Monoclinic K2ThCl4IBr from first principles

K2ThCl4IBr was derived from Cs2ThCl4Br2 (C2/m) by replacing 50% of the Br by I in an ordered pattern, then replacing Cs by K.

Method
HSE06: hybrid DFT (our DFT code), gave the structure
r2SCAN: meta-GGA DFT (our DFT code), relaxed for itself
r2SCAN+rVV10+SOC: meta-GGA DFT (our DFT code), relaxed for itself

Computing times, on virtual CPUs of a shared AMD EPYC server
Method | k-points | One run
HSE06 (our DFT code) | 3×3×3 | 82 s on 2 CPUs
r2SCAN (our DFT code) | 4×4×4 | 74 s on 1 CPU
MS0 (VASP) | 4×4×4 | not given
r2SCAN+rVV10+SOC (our DFT code) | 4×4×4 | 74 s on 6 CPUs
DD-PBE0 (VASP) | 2×2×2 | not given
One run is the wall time to compute the 9-atom cell from scratch, at fixed geometry with those k-points, plus any analysis of its bands, orbitals and charges, which differs between methods. One run of DD-PBE0 (VASP) leaves out the run for its permittivity. Semilocal runs correct the energies, forces and stresses of HSE06 (our DFT code) for a coarse k-mesh, and a single run's time leaves them out.

A machine-learned potential finds that this structure, once disturbed, distorts and gains at least 24 meV per atom. The formation energy's elemental references include the Br2 molecule and the I2 molecule. The HSE06 k-mesh is coarse, which can put its gap about 0.05 eV off.

Structure
The crystal is monoclinic, Cm (No. 8), with a = 14.627 Å, b = 7.443 Å, c = 6.435 Å, β = 102.1°. Its sites are Cl 4b (0.4359, 0.238, 0.729), 4b (0.0669, 0.258, 0.281); I 2a (0.8155, 0, 0.157); Br 2a (0.1762, 0, 0.862); K 2a (0.6258, 0, 0.716), 2a (0.3733, 0, 0.246); Th 2a (0.0037, 0, 0.000). Th has 1 Br at 2.85, 4 Cl at 2.67 and 1 I at 3.12 Å.

Properties
Method | Band gap (eV) | Formation energy (eV/atom) | Volume per atom (Å³) | Highest TO phonon at Γ (cm⁻¹)
HSE06 | 5.48 | −2.107 | 38.06 | 291
r2SCAN | 4.36 | −2.243 | 35.87 | 292
r2SCAN+rVV10+SOC | 4.17 | −2.291 | 33.72 | n/a

In HSE06 the gap is nearly direct. The hybrid DD-PBE0 in the program VASP disagrees on the band gap, giving 7.17 eV.

Stability
At 0 K, HSE06 finds a vibration that is very soft or unstable, though r2SCAN finds no imaginary vibration at the zone centre.